Relaxed structures: W3MoSi8

One point defect at a time was put into W3MoSi8: W vacancy (site 1 of 2); O interstitial. The perfect cell has 24 atoms. Its lattice was held, and the atoms relaxed.

A neutral W vacancy (site 1 of 2) in W3MoSi8 (Cmmm), 24-atom cell, relaxed in r2SCAN (VASP):
{"group": "P2/m", "cell": {"a": 6.428, "b": 6.419, "c": 8.442, "beta": 112.38}, "sites": [["Mo", "2i", 0, 0.2509, 0], ["Si", "2m", 0.1673, 0, 0.835], ["Si", "2m", 0.334, 0, 0.1688], ["Si", "2n", 0.1665, 0.5, 0.8343], ["Si", "2n", 0.3322, 0.5, 0.1651], ["Si", "4o", 0.164, 0.2545, 0.3387], ["Si", "4o", 0.3259, 0.2542, 0.6617], ["W", "1c", 0, 0, 0.5], ["W", "1g", 0.5, 0, 0.5], ["W", "1h", 0.5, 0.5, 0.5], ["W", "2j", 0.5, 0.2511, 0]]}

A neutral W vacancy (site 1 of 2) in W3MoSi8 (Cmmm), 24-atom cell, relaxed in PBEsol (VASP):
{"group": "P2/m", "cell": {"a": 6.409, "b": 6.399, "c": 8.45, "beta": 112.29}, "sites": [["Mo", "2i", 0, 0.2493, 0], ["Si", "2m", 0.1668, 0, 0.8348], ["Si", "2m", 0.332, 0, 0.1658], ["Si", "2n", 0.1646, 0.5, 0.8306], ["Si", "2n", 0.332, 0.5, 0.165], ["Si", "4o", 0.1756, 0.2447, 0.3386], ["Si", "4o", 0.3367, 0.245, 0.6618], ["W", "1c", 0, 0, 0.5], ["W", "1f", 0, 0.5, 0.5], ["W", "1h", 0.5, 0.5, 0.5], ["W", "2j", 0.5, 0.249, 0]]}

A neutral O interstitial in W3MoSi8 (Cmmm), 24-atom cell, relaxed in r2SCAN (VASP):
25
Lattice="0 0 -6.4191 -6.4278 0 0 3.2139 7.8067 0" pbc="T T T"
Si -1.674 1.255 -4.796
W 1.544 3.824 -4.804
W -1.671 3.895 -4.785
Si -1.67 6.446 -4.829
Si 1.55 6.432 -4.801
Si -4.9 1.334 -4.699
Si -3.23 2.593 -3.21
Si -0.12 2.596 -3.21
Si -3.284 5.164 -3.21
Si -0.059 5.165 -3.21
W -0.09 7.789 -3.21
Mo 3.164 7.786 -3.21
Si -4.9 1.334 -1.72
Si -1.674 1.255 -1.623
W 1.544 3.824 -1.616
W -1.671 3.895 -1.635
Si -1.67 6.446 -1.59
Si 1.55 6.432 -1.618
O -4.869 0.871 0
Si -3.157 2.666 0
Si -0.183 2.665 0
Si -3.297 5.16 0
Si -0.04 5.156 0
W 0.104 7.647 0
Mo 2.994 7.664 0

A neutral O interstitial in W3MoSi8 (Cmmm), 24-atom cell, relaxed in PBEsol (VASP):
25
Lattice="0 0 -6.3987 -6.4087 0 0 3.2044 7.8187 0" pbc="T T T"
Si -1.666 1.259 -4.782
W 1.539 3.831 -4.787
W -1.666 3.901 -4.772
Si 1.547 6.44 -4.782
Si -1.667 6.461 -4.818
Si -4.886 1.341 -4.672
Si -3.216 2.599 -3.199
Si -0.123 2.601 -3.199
Si -3.272 5.176 -3.199
Si -0.062 5.176 -3.199
W -0.088 7.8 -3.199
Mo 3.153 7.797 -3.199
Si -4.886 1.341 -1.726
Si -1.666 1.259 -1.617
W 1.539 3.831 -1.612
W -1.666 3.901 -1.627
Si 1.547 6.44 -1.617
Si -1.667 6.461 -1.581
O -4.858 0.863 0
Si -3.161 2.658 0
Si -0.17 2.658 0
Si -3.286 5.167 0
Si -0.042 5.164 0
W 0.105 7.664 0
Mo 2.983 7.676 0
